Relaxed structures: Sc4TiSb5

The outermost plane of Sc on both faces of a (001) film of Sc4TiSb5 was replaced by Y, Zr or La. The film has 10 atoms in its cell. They relaxed, at the in-plane lattice that an earlier step gave it.

A (001) film of Sc4TiSb5, about 14 Å thick ({100} on the underlying cubic axes), relaxed in PBEsol (our DFT code):
10
Lattice="4.062 0 0 0 4.062 0 0 0 24.5074" pbc="T T F"
Sb 0 0 6.383
Sc 2.031 2.031 6.689
Sc 0 0 9.359
Sb 2.031 2.031 9.504
Sb 0 0 12.254
Ti 2.031 2.031 12.254
Sb 2.031 2.031 15.004
Sc 0 0 15.149
Sc 2.031 2.031 17.818
Sb 0 0 18.124

A (001) film of Sc4TiSb5, about 14 Å thick ({100} on the underlying cubic axes), relaxed in r2SCAN (VASP):
10
Lattice="4.062 0 0 0 4.062 0 0 0 24.5074" pbc="T T F"
Sb 0 0 6.274
Sc 2.031 2.031 6.592
Sc 0 0 9.303
Sb 2.031 2.031 9.456
Sb 0 0 12.254
Ti 2.031 2.031 12.254
Sb 2.031 2.031 15.051
Sc 0 0 15.205
Sc 2.031 2.031 17.915
Sb 0 0 18.234

A (001) film of Sc4TiSb5, about 14 Å thick ({100} on the underlying cubic axes), with Y for the outermost Sc, relaxed in PBEsol (our DFT code):
10
Lattice="4.062 0 0 0 4.062 0 0 0 24.7422" pbc="T T F"
Sb 0 0 6.35
Y 2.031 2.031 6.701
Sc 0 0 9.442
Sb 2.031 2.031 9.642
Sb 0 0 12.371
Ti 2.031 2.031 12.371
Sb 2.031 2.031 15.1
Sc 0 0 15.3
Y 2.031 2.031 18.042
Sb 0 0 18.392

A (001) film of Sc4TiSb5, about 14 Å thick ({100} on the underlying cubic axes), with Y for the outermost Sc, relaxed in r2SCAN (VASP):
10
Lattice="4.062 0 0 0 4.062 0 0 0 24.7422" pbc="T T F"
Sb 0 0 6.226
Y 2.031 2.031 6.605
Sc 0 0 9.398
Sb 2.031 2.031 9.594
Sb 0 0 12.371
Ti 2.031 2.031 12.371
Sb 2.031 2.031 15.148
Sc 0 0 15.344
Y 2.031 2.031 18.138
Sb 0 0 18.516

A (001) film of Sc4TiSb5, about 14 Å thick ({100} on the underlying cubic axes), with Zr for the outermost Sc, relaxed in PBEsol (our DFT code):
10
Lattice="4.062 0 0 0 4.062 0 0 0 24.7422" pbc="T T F"
Sb 0 0 6.385
Zr 2.031 2.031 6.907
Sc 0 0 9.394
Sb 2.031 2.031 9.67
Sb 0 0 12.371
Ti 2.031 2.031 12.371
Sb 2.031 2.031 15.072
Sc 0 0 15.348
Zr 2.031 2.031 17.835
Sb 0 0 18.358

A (001) film of Sc4TiSb5, about 14 Å thick ({100} on the underlying cubic axes), with Zr for the outermost Sc, relaxed in r2SCAN (VASP):
10
Lattice="4.062 0 0 0 4.062 0 0 0 24.7422" pbc="T T F"
Sb 0 0 6.274
Zr 2.031 2.031 6.827
Sc 0 0 9.327
Sb 2.031 2.031 9.625
Sb 0 0 12.371
Ti 2.031 2.031 12.371
Sb 2.031 2.031 15.118
Sc 0 0 15.415
Zr 2.031 2.031 17.916
Sb 0 0 18.468

A (001) film of Sc4TiSb5, about 14 Å thick ({100} on the underlying cubic axes), with La for the outermost Sc, relaxed in PBEsol (our DFT code):
10
Lattice="4.062 0 0 0 4.062 0 0 0 24.7422" pbc="T T F"
Sb 0 0 5.784
La 2.031 2.031 6.558
Sc 0 0 9.478
Sb 2.031 2.031 9.636
Sb 0 0 12.371
Ti 2.031 2.031 12.371
Sb 2.031 2.031 15.107
Sc 0 0 15.265
La 2.031 2.031 18.185
Sb 0 0 18.958

A (001) film of Sc4TiSb5, about 14 Å thick ({100} on the underlying cubic axes), with La for the outermost Sc, relaxed in r2SCAN (VASP):
10
Lattice="4.062 0 0 0 4.062 0 0 0 24.7422" pbc="T T F"
Sb 0 0 5.481
La 2.031 2.031 6.388
Sc 0 0 9.49
Sb 2.031 2.031 9.554
Sb 0 0 12.371
Ti 2.031 2.031 12.371
Sb 2.031 2.031 15.188
Sc 0 0 15.253
La 2.031 2.031 18.354
Sb 0 0 19.261
